Zr2TaNb2VN2 (I4mm)

This crystal was derived from ZrTa2N (P4/nmm) by making a 1 + 1 superlattice of Ta and Nb (100) planes (on the ordered crystal's own axes), then replacing 50% of the Ta by V in an ordered pattern.

We optimised the atoms and lattice with plane-wave r2SCAN in VASP, keeping the symmetry. For comparison we relaxed it with PBEsol (Quantum ESPRESSO) and the machine-learned potential SevenNet-l3i5.

Computing times, on virtual CPUs of a shared Intel Xeon server
Method | k-points | One run
r2SCAN (VASP) | 7×7×7 | not given
PBEsol (Quantum ESPRESSO) | 7×7×7 | 4.2 min on 16 CPUs
MS-PBEl (VASP) | 7×7×7 | not given
SevenNet-l3i5 | n/a | 1 s on 1 CPU
One run is the wall time to compute the 16-atom cell from scratch, at fixed geometry with those k-points, plus any analysis of its bands, orbitals and charges, which differs between methods.

The density of states is a broadened average over interpolated bands, and can be 20% or more from the value at the Fermi level itself.

data_Zr2TaNb2VN2
_symmetry_space_group_name_H-M 'I4mm'
_symmetry_Int_Tables_number 107
_cell_length_a 4.653
_cell_length_b 4.653
_cell_length_c 21.929
_cell_angle_alpha 90
_cell_angle_beta 90
_cell_angle_gamma 90
loop_
_atom_site_label
_atom_site_fract_x
_atom_site_fract_y
_atom_site_fract_z
N1 0 0.5 0.2005
N2 0 0 0.8008
N3 0 0 0.3035
Zr1 0 0.5 0.3022
Zr2 0 0 0.2014
Zr3 0 0 0.7
Nb1 0 0.5 0.4613
V1 0 0 0.0337
Ta1 0 0 0.5359
Nb2 0 0.5 0.1032
Ta2 0 0 0.8966
V2 0 0 0.3937

Property | r2SCAN | PBEsol | SevenNet-l3i5
Formation energy (eV/atom) | −0.948 | −0.935 | −0.791
Volume per atom (Å³) | 14.84 | 14.46 | 15.11
Bulk modulus (GPa) | n/a | n/a | 196
Density of states within 0.4 eV of E_F (states/eV per atom) | 0.72 | 0.75 | n/a

It has no band gap in r2SCAN.

At 0 K, SevenNet-l3i5 finds no imaginary vibration in a supercell of 64 atoms. Its r2SCAN energy of mixing from ZrTaNbN and ZrNbVN in the P4mm structure is +15 meV/atom.